VFeP2O8 (P21/m)

The starting structure is Materials Project mp-774620.

Method
VASP relaxed the atoms and the lattice in PBE+U, with PBE PAW potentials (O, P, V_pv, Fe_pv), a 520 eV cutoff, Gaussian smearing of 0.05 eV, U = 3.25 eV on V d, U = 5.3 eV on Fe d and 5×4×2 k-points along the computed cell's own vectors. r2SCAN was run once at that geometry, with no U, from the same starting spins. The spins are collinear and spin–orbit coupling is left out, so no moment has an orbital part. An atom's moment is the part within a sphere round it, so the atoms' moments needn't add up to the cell's. In a test, such moments on V to Ni lay typically 0.2 to 0.4 μB from measured ordered moments. In a test, a search of spin orders like the one below ended with antiparallel spins for three in four known antiferromagnets, and with parallel ones for seven in eight ferromagnets.

Computing times, on virtual CPUs of a shared server
Method | k-points | Work | Runs | Total CPU time
PBE+U (VASP) | 5×4×2 | 1 cell of 24 atoms, relaxed | 8 | 3.8 h
r2SCAN (VASP) | 5×4×2 | 1 cell of 24 atoms, fixed geometry | 1 | 67 min
A total includes any relaxation, mostly from another method's geometry, and further runs for band edges, spin states, other properties or references, whose cells and meshes can differ.

The PBE+U formation energy is against the pure elements, each relaxed by the same method but with no U on V or Fe. It includes the fitted corrections of Wang et al. (2021) that the Materials Project uses: −0.687 eV for each O, −1.700 eV for each V and −2.256 eV for each Fe. In a test on known compounds, such values lay typically 0.05 eV per atom from measured enthalpies, and over 0.18 in one case of ten. It doesn't show whether the crystal is stable against other compounds.

Structure
The crystal is monoclinic, P21/m (No. 11), with a = 4.908 Å, b = 5.901 Å, c = 10.037 Å, β = 90.3°. These and the sites are of the conventional cell, and the computed one has 24 atoms.

Element | Site | Position | Spin moment in PBE+U (μB) | Spin moment in r2SCAN (μB)
O | 2e | 0.3583, 3/4, 0.0501 | 0.02 | 0.03
O | 2e | 0.2811, 1/4, 0.1252 | 0.10 | 0.12
O | 4f | 0.7366, 0.0469, 0.1721 | 0.07 | 0.08
O | 4f | 0.2354, 0.5470, 0.3307 | 0.07 | 0.09
O | 2e | 0.2176, 1/4, 0.6210 | 0.01 | 0.02
O | 2e | 0.1505, 3/4, 0.5537 | 0.08 | 0.10
P | 2e | 0.5875, 1/4, 0.0994 | 0.00 | 0.00
P | 2e | 0.0876, 3/4, 0.4049 | 0.01 | 0.00
V | 2e | 0.4757, 1/4, 0.7706 | −1.87 | −1.78
Fe | 2e | 0.0338, 1/4, 0.2739 | 4.33 | 4.14

Results
Net spin moment of the 24-atom cell: PBE+U gives 6.00 μB, r2SCAN gives 6.00 μB
Formation energy: PBE+U gives −2.505 eV/atom
Volume: PBE+U gives 12.11 Å³ per atom

In PBE+U the state given has antiparallel spins that don't cancel, and a gap at the computed k-points. Its spins started with sizes of 3 μB on V and 5 μB on Fe. The crystal was first relaxed from a start with parallel spins, and two other patterns of signs were then tried at that geometry. The lower lay 20 meV per atom of Fe or V below the first state, so it was relaxed in its turn and is the one given. The first had parallel spins, with a net moment of 14.00 μB for this cell. An order that wasn't tried may lie lower. The relaxation kept the symmetry of the atoms and their starting spins. Any distortions of under 0.02 Å were then averaged out.